Relaxed structures: TaNbTe8

Films of TaNbTe8 with (100) faces were cut to different thicknesses. Each has the bulk's composition, and bare surfaces. The in-plane lattice was held at the bulk's, and all atoms relaxed.

The (100) surface of TaNbTe8 (P422), 19.4 Å film, relaxed in r2SCAN (VASP):
30
Lattice="6.6093 0 0 0 6.9301 0 0 0 30.1653" pbc="T T F"
Te 0.607 0.001 6.396
Te 6.003 3.464 6.396
Te 4.514 0.005 7.507
Te 2.095 3.46 7.507
Ta 0 1.733 8.582
Nb 0 5.198 8.587
Te 2.157 0.007 9.493
Te 4.452 3.458 9.493
Te 5.599 0.006 10.686
Te 1.011 3.459 10.686
Te 0.901 0.005 12.924
Te 5.709 3.46 12.924
Te 4.483 0.005 14.17
Te 2.126 3.46 14.17
Ta 0 1.733 15.083
Nb 0 5.198 15.083
Te 2.126 0.005 15.996
Te 4.483 3.46 15.996
Te 5.709 0.005 17.242
Te 0.901 3.46 17.242
Te 1.011 0.006 19.479
Te 5.599 3.459 19.479
Te 4.452 0.007 20.672
Te 2.157 3.458 20.672
Ta 0 1.733 21.583
Nb 0 5.198 21.578
Te 2.095 0.005 22.658
Te 4.514 3.46 22.658
Te 6.003 0.001 23.77
Te 0.607 3.464 23.77
